Tetragonal InGe2NbO6 from first principles

This crystal was modelled from LuPb2NbO6 (P4/mmm; itself made from PbZrO3 by substitution) by replacing Lu by Sc, then replacing Sc by In, then replacing Pb by Ge.

Method
We optimised the atoms and lattice with plane-wave PBEsol in VASP, keeping the symmetry. We then ran the hybrid HSE06@PBE (GPAW) and r2SCAN (VASP) on the result. For comparison we relaxed it with the machine-learned potential SevenNet-0.

Computing times, on virtual CPUs of a shared server
Method | k-points | One run
PBEsol (VASP) | 6×6×3 | not given
r2SCAN (VASP) | 6×6×3 | not given
HSE06@PBE (GPAW) | 4×4×2 | 2.1 min on 4 CPUs
SevenNet-0 | n/a | under 1 s on 1 CPU
One run is the wall time to compute the 10-atom cell from scratch, at fixed geometry with those k-points, plus any analysis of its bands, orbitals and charges, which differs between methods.

A machine-learned potential finds that this structure, once disturbed, distorts and gains at least 345 meV per atom.

Structure
The crystal is tetragonal, P4/mmm (No. 123), with a = 4.020 Å, c = 8.111 Å. Its sites are O 2g (0, 0, 0.239), 2f (0, 1/2, 0), 2e (0, 1/2, 1/2); Nb 1a (0, 0, 0); In 1b (0, 0, 1/2); Ge 2h (1/2, 1/2, 0.293). Nb has 6 O at 1.94 to 2.01 Å.

Properties
Band gap (eV): PBEsol gives 0.68, HSE06@PBE gives 2.16, r2SCAN gives 1.03
Formation energy (eV/atom): PBEsol gives −1.444, SevenNet-0 gives −1.306
Volume per atom (Å³): PBEsol gives 13.11, SevenNet-0 gives 13.80
Harmonic-mean electron mass (m_e): PBEsol gives 0.261, r2SCAN gives 0.283
Harmonic-mean hole mass (m_e): r2SCAN gives 0.99
Highest TO phonon at Γ (cm⁻¹): PBEsol gives 813, SevenNet-0 gives 779

In PBEsol the gap is indirect; the valence edge is mainly O p and In d; the conduction edge is mainly Ge p.

Stability
At 0 K, PBEsol finds it unstable, with imaginary vibration at the zone centre (down to 298i cm⁻¹).